Relaxed structures: TiSnS4

Films of TiSnS4 with (110) faces were cut to different thicknesses. Each has the bulk's composition, and bare surfaces. Indices refer to the conventional cell of the ordered crystal (Imma). The in-plane lattice was held at the bulk's, and all atoms relaxed.

The (110) surface of TiSnS4 (Imma), 5.1 Å film, relaxed in PBE (VASP):
12
Lattice="7.2783 -0.0008 0 -0.1316 7.2771 0 0 0 15.7498" pbc="T T F"
S 1.282 1.443 6.182
S 5.389 5.161 6.398
S 1.443 4.836 6.547
S 5.146 1.865 6.712
Sn 6.767 0.034 6.901
Ti 7.093 3.156 6.946
Ti 1.615 4.989 8.804
Sn 4.731 5.372 8.849
S 2.871 6.96 9.037
S -0.034 3.332 9.203
S 6.858 6.657 9.352
S 3.355 3.554 9.568

The (110) surface of TiSnS4 (Imma), 7.6 Å film, relaxed in PBE (VASP):
18
Lattice="7.2783 -0.0008 0 -0.1316 7.2771 0 0 0 18.2939" pbc="T T F"
S 1.19 1.517 6.258
S 5.093 2.032 6.447
S 5.292 5.182 6.49
S 1.333 5.001 6.77
Sn 6.576 0.124 6.859
Ti 7.059 3.292 6.909
S 3.186 3.315 9.022
Ti 1.37 5.1 9.147
Sn 5.009 5.1 9.147
S 3.051 6.885 9.055
S 6.966 3.315 9.239
S 6.831 6.884 9.272
Sn 3.573 2.798 11.435
Ti 2.958 6.907 11.385
S 1.406 5.199 11.524
S 5.057 0.891 11.847
S 4.725 5.018 11.804
S 1.681 1.406 12.036

The (110) surface of TiSnS4 (Imma), 10.2 Å film, relaxed in PBE (VASP):
24
Lattice="7.2783 -0.0008 0 -0.1316 7.2771 0 0 0 20.8381" pbc="T T F"
S 1.173 1.457 6.2
S 5.069 1.981 6.509
S 5.335 5.151 6.465
S 1.429 4.91 6.703
Sn 6.58 0.096 6.898
Ti 7.052 3.238 6.883
Ti 1.525 5.107 8.992
S 3.169 3.235 9.138
Sn 5.026 4.982 9.127
S 7.029 3.276 9.172
S 3.143 6.794 9.251
S 6.9 6.76 9.271
S 1.479 1.24 11.567
S 1.377 4.997 11.587
S 4.965 1.175 11.666
Sn 3.223 3.146 11.711
S 4.936 5.034 11.7
Ti 3.035 6.644 11.846
Sn 0.857 1.681 13.94
Ti 5.003 1.152 13.955
S 3.231 6.744 14.135
S 6.224 3.158 14.329
S 3.059 2.835 14.373
S 6.678 7.062 14.638
